Relaxed structures: Sr2MgB2O6

In Sr2MgB2O6, every Sr atom was replaced by Ca or Ba. Each began in the structure of Sr2MgB2O6, and the atoms and the lattice relaxed within its symmetry.

Ca2MgB2O6 (C2/m), relaxed in r2SCAN+D3(BJ)-ATM:
{"group": "C2/m", "cell": {"a": 8.662, "b": 5.045, "c": 5.861, "beta": 118.43}, "sites": [["B", "4i", 0.0532, 0.5, 0.7597], ["Ca", "4i", 0.2046, 0, 0.6806], ["Mg", "2a", 0, 0, 0], ["O", "4i", 0.2306, 0.5, 0.8615], ["O", "8j", 0.0404, 0.266, 0.2876]]}

Ba2MgB2O6 (C2/m), relaxed in PBEsol:
{"group": "C2/m", "cell": {"a": 9.248, "b": 5.32, "c": 6.25, "beta": 119.08}, "sites": [["B", "4i", 0.0865, 0.5, 0.7668], ["Ba", "4i", 0.222, 0, 0.6711], ["Mg", "2a", 0, 0, 0], ["O", "4i", 0.2399, 0.5, 0.777], ["O", "8j", 0.0108, 0.274, 0.7656]]}

Ba2MgB2O6 (C2/m), relaxed in r2SCAN+D3(BJ)-ATM:
{"group": "C2/m", "cell": {"a": 9.255, "b": 5.341, "c": 6.29, "beta": 119.3}, "sites": [["B", "4i", 0.0894, 0.5, 0.7692], ["Ba", "4i", 0.2235, 0, 0.6712], ["Mg", "2a", 0, 0, 0], ["O", "4i", 0.2403, 0.5, 0.7729], ["O", "8j", 0.0153, 0.2755, 0.7714]]}

Ba2MgB2O6 (C2/m), held on the lattice of Sr2MgB2O6, relaxed in PBEsol:
{"group": "C2/m", "cell": {"a": 9.013, "b": 5.135, "c": 6.072, "beta": 118.83}, "sites": [["B", "4i", 0.085, 0.5, 0.766], ["Ba", "4i", 0.2201, 0, 0.6669], ["Mg", "2a", 0, 0, 0], ["O", "4i", 0.2423, 0.5, 0.782], ["O", "8j", 0.0067, 0.269, 0.7609]]}

Ba2MgB2O6 (C2/m), held on the lattice of Sr2MgB2O6, relaxed in r2SCAN+D3(BJ)-ATM:
{"group": "C2/m", "cell": {"a": 9.023, "b": 5.138, "c": 6.067, "beta": 118.79}, "sites": [["B", "4i", 0.0859, 0.5, 0.7683], ["Ba", "4i", 0.2204, 0, 0.6671], ["Mg", "2a", 0, 0, 0], ["O", "4i", 0.2424, 0.5, 0.7839], ["O", "8j", 0.0083, 0.2701, 0.7637]]}
